Relaxed structures: Ba2SrNBi

In Ba2SrNBi, one Bi atom in 6 was replaced by Si, S or As. All runs used one cell of 30 atoms, in which the atoms and the lattice relaxed.

Ba2SrNBi (P2/m), relaxed in PBEsol:
{"group": "P2/m", "cell": {"a": 5.218, "b": 5.463, "c": 5.461, "beta": 90.02}, "sites": [["Ba", "1e", 0.5, 0.5, 0], ["Ba", "1g", 0.5, 0, 0.5], ["Bi", "1f", 0, 0.5, 0.5], ["N", "1d", 0.5, 0, 0], ["Sr", "1a", 0, 0, 0]]}

Ba2SrNBi (P2/m), relaxed in HSE06:
{"group": "P2/m", "cell": {"a": 5.27, "b": 5.528, "c": 5.527, "beta": 90.01}, "sites": [["Ba", "1e", 0.5, 0.5, 0], ["Ba", "1g", 0.5, 0, 0.5], ["Bi", "1f", 0, 0.5, 0.5], ["N", "1d", 0.5, 0, 0], ["Sr", "1a", 0, 0, 0]]}

Ba2SrNBi (P2/m), relaxed in B3LYP:
{"group": "P2/m", "cell": {"a": 5.328, "b": 5.609, "c": 5.609, "beta": 90.01}, "sites": [["Ba", "1e", 0.5, 0.5, 0], ["Ba", "1g", 0.5, 0, 0.5], ["Bi", "1f", 0, 0.5, 0.5], ["N", "1d", 0.5, 0, 0], ["Sr", "1a", 0, 0, 0]]}

Si substituting for Bi in Ba2SrNBi (P2/m), 1 in 6, spin-polarized, relaxed in PBEsol:
{"group": "C2/m", "cell": {"a": 15.094, "b": 10.789, "c": 11.773, "beta": 106.11}, "sites": [["Ba", "4e", 0.25, 0.25, 0], ["Ba", "4i", 0.0796, 0.5, 0.8325], ["Ba", "4i", 0.0817, 0, 0.8224], ["Ba", "4i", 0.2458, 0, 0.5037], ["Ba", "8j", 0.0805, 0.2431, 0.3393], ["Bi", "2d", 0, 0.5, 0.5], ["Bi", "4i", 0.1661, 0.5, 0.1672], ["Bi", "4i", 0.1664, 0, 0.1667], ["N", "4f", 0.25, 0.25, 0.5], ["N", "8j", 0.0842, 0.2504, 0.8349], ["Si", "2c", 0, 0, 0.5], ["Sr", "4g", 0, 0.2453, 0], ["Sr", "8j", 0.1682, 0.2515, 0.6673]]}

Si substituting for Bi in Ba2SrNBi (P2/m), 1 in 6, spin-polarized, relaxed in r2SCAN:
{"group": "C2/m", "cell": {"a": 15.268, "b": 10.976, "c": 11.909, "beta": 106.14}, "sites": [["Ba", "4e", 0.25, 0.25, 0], ["Ba", "4i", 0.0808, 0.5, 0.8325], ["Ba", "4i", 0.0819, 0, 0.8237], ["Ba", "4i", 0.2461, 0, 0.5027], ["Ba", "8j", 0.0813, 0.244, 0.3385], ["Bi", "2d", 0, 0.5, 0.5], ["Bi", "4i", 0.1659, 0.5, 0.1668], ["Bi", "4i", 0.1662, 0, 0.166], ["N", "4f", 0.25, 0.25, 0.5], ["N", "8j", 0.0839, 0.2504, 0.8343], ["Si", "2c", 0, 0, 0.5], ["Sr", "4g", 0, 0.2461, 0], ["Sr", "8j", 0.1668, 0.2497, 0.6657]]}

Si substituting for Bi in Ba2SrNBi (P2/m), 1 in 6, spin-polarized, relaxed in HSE06:
{"group": "C2/m", "cell": {"a": 15.279, "b": 10.887, "c": 11.912, "beta": 106.15}, "sites": [["Ba", "4e", 0.25, 0.25, 0], ["Ba", "4i", 0.0794, 0.5, 0.8342], ["Ba", "4i", 0.0826, 0, 0.8222], ["Ba", "4i", 0.2457, 0, 0.5044], ["Ba", "8j", 0.0795, 0.2426, 0.3386], ["Bi", "2d", 0, 0.5, 0.5], ["Bi", "4i", 0.166, 0.5, 0.1673], ["Bi", "4i", 0.1668, 0, 0.1668], ["N", "4f", 0.25, 0.25, 0.5], ["N", "8j", 0.0841, 0.2504, 0.8342], ["Si", "2c", 0, 0, 0.5], ["Sr", "4g", 0, 0.2439, 0], ["Sr", "8j", 0.1677, 0.2524, 0.6679]]}

S substituting for Bi in Ba2SrNBi (P2/m), 1 in 6, relaxed in PBEsol (doubtful: the result may have an error that comes from the set-up or the analysis):
30
Lattice="-5.3271 -5.6241 -5.1363 5.3271 -5.6241 5.1363 -5.3421 0 10.2889" pbc="T T T"
N -5.26 -5.419 -2.614
Ba -2.672 -6.027 -2.433
Bi -2.582 -8.545 0.035
Sr -5.347 -5.246 0.017
Bi -2.705 -2.843 0.005
Sr -0.091 -0.373 0.018
Ba 0.213 -8.515 2.269
Ba -8.021 -6.027 2.466
Ba -2.699 -5.741 2.55
Ba 2.676 -5.563 2.582
N -5.433 -5.419 2.648
N -0.023 -5.439 2.595
Ba -0.086 -2.921 2.812
Ba -5.579 -2.891 2.9
Bi -2.784 -2.921 5.135
Bi -2.661 -8.467 5.164
Sr -5.275 -5.997 5.152
Sr -0.02 -5.908 5.153
Ba -5.66 -2.926 7.404
Ba 0.047 -2.921 7.493
N -5.447 -5.399 7.635
Ba -2.715 -5.563 7.724
N -0.016 -5.439 7.711
Ba 2.66 -5.741 7.755
Ba -5.048 -8.55 8.055
S -2.691 -7.519 10.297
Sr -5.29 -5.359 10.298
Sr -0.091 -5.359 10.297
Bi -2.691 -2.844 10.297
N 0.066 -5.399 12.96

S substituting for Bi in Ba2SrNBi (P2/m), 1 in 6, relaxed in r2SCAN (doubtful: the result may have an error that comes from the set-up or the analysis):
30
Lattice="-5.4227 -5.6869 -5.1939 5.4227 -5.6869 5.1939 -5.437 0 10.4033" pbc="T T T"
N -5.362 -5.498 -2.647
Ba -2.717 -6.065 -2.469
Bi -2.629 -8.597 0.035
Sr -5.442 -5.312 0.016
Bi -2.751 -2.873 -0.006
Sr -0.09 -0.411 0.019
Ba 0.206 -8.62 2.292
Ba -8.168 -6.065 2.502
Ba -2.741 -5.775 2.584
Ba 2.721 -5.594 2.622
N -0.017 -5.515 2.629
N -5.523 -5.498 2.68
Ba -0.089 -2.962 2.855
Ba -5.668 -2.933 2.935
Bi -2.71 -8.56 5.233
Sr -5.372 -6.098 5.208
Sr -0.02 -6.015 5.21
Bi -2.832 -2.91 5.192
Ba -5.755 -2.971 7.481
Ba 0.05 -2.962 7.566
N -5.535 -5.472 7.716
Ba 2.702 -5.775 7.837
Ba -2.76 -5.594 7.799
N -0.022 -5.515 7.792
Ba -5.144 -8.658 8.15
S -2.738 -7.597 10.412
Sr -5.373 -5.428 10.415
Sr -0.103 -5.428 10.409
Bi -2.738 -2.866 10.412
N 0.059 -5.472 13.108

S substituting for Bi in Ba2SrNBi (P2/m), 1 in 6, relaxed in HSE06 (doubtful: the result may have an error that comes from the set-up or the analysis):
30
Lattice="-5.4373 -5.6641 -5.1855 5.4373 -5.6641 5.1855 -5.442 0 10.3763" pbc="T T T"
N -5.37 -5.488 -2.644
Ba -2.723 -6.023 -2.468
Bi -2.645 -8.554 0.036
Sr -5.454 -5.329 0.013
Bi -2.757 -2.861 -0.004
Sr -0.099 -0.403 0.018
Ba 0.189 -8.586 2.312
Ba -8.185 -6.023 2.495
Ba -2.735 -5.734 2.577
Ba 2.724 -5.558 2.607
N -0.019 -5.502 2.621
N -5.537 -5.488 2.67
Ba -0.086 -2.944 2.829
Ba -5.659 -2.922 2.899
Bi -2.713 -8.525 5.216
Sr -5.371 -6.067 5.193
Sr -0.016 -5.971 5.199
Bi -2.825 -2.89 5.176
Ba -5.749 -2.958 7.476
Ba 0.053 -2.944 7.568
N -5.536 -5.464 7.697
Ba 2.702 -5.734 7.82
Ba -2.757 -5.558 7.791
N -0.014 -5.502 7.776
Ba -5.163 -8.623 8.112
S -2.737 -7.576 10.387
Sr -5.378 -5.429 10.388
Sr -0.097 -5.429 10.386
Bi -2.737 -2.848 10.387
N 0.062 -5.464 13.076

As substituting for Bi in Ba2SrNBi (P2/m), 1 in 6, relaxed in PBEsol:
{"group": "C2/m", "cell": {"a": 15.044, "b": 10.873, "c": 11.713, "beta": 105.78}, "sites": [["As", "2c", 0, 0, 0.5], ["Ba", "4e", 0.25, 0.25, 0], ["Ba", "4i", 0.075, 0.5, 0.842], ["Ba", "4i", 0.0842, 0, 0.8106], ["Ba", "4i", 0.2372, 0, 0.5131], ["Ba", "8j", 0.0785, 0.2465, 0.3418], ["Bi", "2d", 0, 0.5, 0.5], ["Bi", "4i", 0.1647, 0, 0.1674], ["Bi", "4i", 0.1671, 0.5, 0.168], ["N", "4f", 0.25, 0.25, 0.5], ["N", "8j", 0.0845, 0.2501, 0.833], ["Sr", "4g", 0, 0.2316, 0], ["Sr", "8j", 0.1747, 0.2719, 0.6724]]}

As substituting for Bi in Ba2SrNBi (P2/m), 1 in 6, relaxed in r2SCAN:
{"group": "C2/m", "cell": {"a": 15.233, "b": 11.019, "c": 11.857, "beta": 105.77}, "sites": [["As", "2c", 0, 0, 0.5], ["Ba", "4e", 0.25, 0.25, 0], ["Ba", "4i", 0.0752, 0.5, 0.843], ["Ba", "4i", 0.085, 0, 0.8104], ["Ba", "4i", 0.2368, 0, 0.5134], ["Ba", "8j", 0.0786, 0.2471, 0.3413], ["Bi", "2d", 0, 0.5, 0.5], ["Bi", "4i", 0.1648, 0, 0.1675], ["Bi", "4i", 0.1671, 0.5, 0.168], ["N", "4f", 0.25, 0.25, 0.5], ["N", "8j", 0.0844, 0.25, 0.8326], ["Sr", "4g", 0, 0.2305, 0], ["Sr", "8j", 0.1744, 0.2729, 0.672]]}

As substituting for Bi in Ba2SrNBi (P2/m), 1 in 6, relaxed in HSE06:
{"group": "C2/m", "cell": {"a": 15.217, "b": 11.002, "c": 11.834, "beta": 105.66}, "sites": [["As", "2c", 0, 0, 0.5], ["Ba", "4e", 0.25, 0.25, 0], ["Ba", "4i", 0.0756, 0.5, 0.8427], ["Ba", "4i", 0.0852, 0, 0.8114], ["Ba", "4i", 0.2373, 0, 0.513], ["Ba", "8j", 0.0787, 0.2471, 0.3409], ["Bi", "2d", 0, 0.5, 0.5], ["Bi", "4i", 0.165, 0, 0.1675], ["Bi", "4i", 0.1668, 0.5, 0.1678], ["N", "4f", 0.25, 0.25, 0.5], ["N", "8j", 0.0843, 0.2501, 0.8325], ["Sr", "4g", 0, 0.2316, 0], ["Sr", "8j", 0.174, 0.2718, 0.6716]]}

As substituting for Bi in Ba2SrNBi (P2/m), 1 in 6, relaxed in B3LYP:
{"group": "C2/m", "cell": {"a": 15.423, "b": 11.152, "c": 11.968, "beta": 105.3}, "sites": [["As", "2c", 0, 0, 0.5], ["Ba", "4e", 0.25, 0.25, 0], ["Ba", "4i", 0.0741, 0.5, 0.8475], ["Ba", "4i", 0.087, 0, 0.8065], ["Ba", "4i", 0.234, 0, 0.5163], ["Ba", "8j", 0.0787, 0.2493, 0.3406], ["Bi", "2d", 0, 0.5, 0.5], ["Bi", "4i", 0.1647, 0, 0.1679], ["Bi", "4i", 0.1672, 0.5, 0.168], ["N", "4f", 0.25, 0.25, 0.5], ["N", "8j", 0.0843, 0.2502, 0.8322], ["Sr", "4g", 0, 0.2244, 0], ["Sr", "8j", 0.1743, 0.2788, 0.6715]]}
